Computed properties of MgPSe (Pmn21)

MgPSe was modelled from CoPSe (Pmn21) by replacing Co by Mg.

Method
r2SCAN: meta-GGA DFT (our DFT code), gave the structure
PBEsol: plane-wave DFT (our DFT code), relaxed for itself

Computing times, on virtual CPUs of a shared AMD EPYC server
Method | k-points | One run
r2SCAN (our DFT code) | 11×9×7 | 1.9 min on 1 CPU
PBEsol (our DFT code) | 11×9×7 | 68 s on 1 CPU
revTPSS (VASP) | 11×9×7 | not given
HSE06 (our DFT code) | 9×7×6 | 85 s on 6 CPUs
One run is the wall time to compute the 6-atom cell from scratch, at fixed geometry with those k-points, plus any analysis of its bands, orbitals and charges, which differs between methods.

A machine-learned potential finds that this structure, once disturbed, distorts and gains at least 119 meV per atom. The formation energy's elemental references include orthorhombic P. The plasma energy is the unscreened one, from the bands' slopes on the Fermi surface, which was sampled on a fine grid of its own, and not on the k-mesh. It is not the plasmon's energy, which is shifted by transitions between bands. Among metals that have been measured, Drude fits to optical data mostly come within 10% of such values for simple and noble metals. They are up to about 40% lower for transition metals and their compounds, and lower still for strongly correlated ones. The mean over directions is a root mean square. The product ρλ of resistivity and mean free path follows from the Fermi surface alone, which was sampled on a fine grid of its own, and not on the k-mesh. It assumes one mean free path λ for all electrons, and gives neither ρ nor λ by itself. The smaller it is, the less resistivity a thin film's or wire's surfaces add. As a guide to real films it is rough: among metals that have been measured, fits to resistivity against thickness match it for some, and are larger for most, at times tenfold. The mean over directions is a harmonic one.

Structure
The crystal is orthorhombic (Pmn21). Its primitive cell in extended XYZ format, in Å:
6
Lattice="3.4738 0 0 0 5.4968 0 0 0 6.6229" pbc="T T T"
P 0 0.546 2.515
P 1.737 4.951 5.826
Mg 0 1.329 0.016
Mg 1.737 4.168 3.327
Se 0 2.171 4.004
Se 1.737 3.326 0.693

Stability
At 0 K, PBEsol finds no imaginary vibration at the zone centre.

Properties
Method | Formation energy (eV/atom) | Volume per atom (Å³) | Drude plasma energy (mean over directions), in eV | Resistivity times mean free path, ρλ (mean over directions), in 10⁻¹⁶ Ω m²
r2SCAN | −0.534 | 21.08 | 3.31 | 26.8
PBEsol | −0.438 | 20.54 | 3.40 | 25.0

It has no band gap in r2SCAN, and the states at the Fermi level are mainly P p and Se p. It has none in HSE06 either. VdW-DF2 in the program VASP disagrees on the volume per atom, giving 23.01 Å³. The machine-learned potential MACE-MPA-0 has no result, as it relaxes the crystal to another structure.